TaTiNb2Re4 (P21/m)

This crystal was modelled from TiNbW2 (C2/m; itself made from W by substitution) by replacing W by Re, then making a 2 + 2 superlattice of Ti and Ta (100) planes ({10-10} on the underlying hexagonal axes).

The geometry is from r2SCAN (VASP, 450 eV cutoff) under symmetry constraints. Single-point runs followed with all-electron LDA (FLEUR). Values from PBEsol (VASP) and the machine-learned potential MACE-MPA-0 follow a separate relaxation.

Computing times, on virtual CPUs of a shared server
Method | k-points | One run
r2SCAN (VASP) | 11×4×3 | not given
r2SCAN (GPAW) | 11×4×3 | 11 min on 8 CPUs
PBEsol (VASP) | 11×4×3 | not given
LDA (FLEUR) | 11×4×3 | not given
MACE-MPA-0 | n/a | under 1 s on 1 CPU
One run is the wall time to compute the 16-atom cell from scratch, at fixed geometry with those k-points, plus any analysis of its bands, orbitals and charges, which differs between methods.

The density of states is a broadened average over interpolated bands, and can be 20% or more from the value at the Fermi level itself.

The crystal is monoclinic (P21/m). Its primitive cell in fractional coordinates:
a, b, c = 2.769, 8.862, 10.4 Å; α, β, γ = 90°, 95.69°, 90°
Ta 0.0029 0 0.0011
Ta 0.2471 0.5 0.7489
Ti 0.4986 0 0.4995
Ti 0.7514 0.5 0.2505
Nb 0.0041 0.5 0.0021
Nb 0.2459 0 0.7479
Nb 0.4953 0.5 0.4974
Nb 0.7547 0 0.2526
Re 0.625 0.25 0.875
Re 0.8724 0.7514 0.6228
Re 0.125 0.25 0.375
Re 0.3776 0.7486 0.1272
Re 0.625 0.75 0.875
Re 0.8724 0.2486 0.6228
Re 0.125 0.75 0.375
Re 0.3776 0.2514 0.1272

Property | r2SCAN | PBEsol | MACE-MPA-0 | LDA
Formation energy (eV/atom) | −0.274 | −0.222 | −0.213 | n/a
Volume per atom (Å³) | 15.87 | 15.58 | 16.01 | n/a
Bulk modulus (GPa) | n/a | n/a | 301 | n/a
Density of states within 0.4 eV of E_F (states/eV per atom) | 0.52 | 0.56 | n/a | 0.59

It has no band gap in r2SCAN.

At 0 K, MACE-MPA-0 finds no imaginary vibration in a supercell of 64 atoms.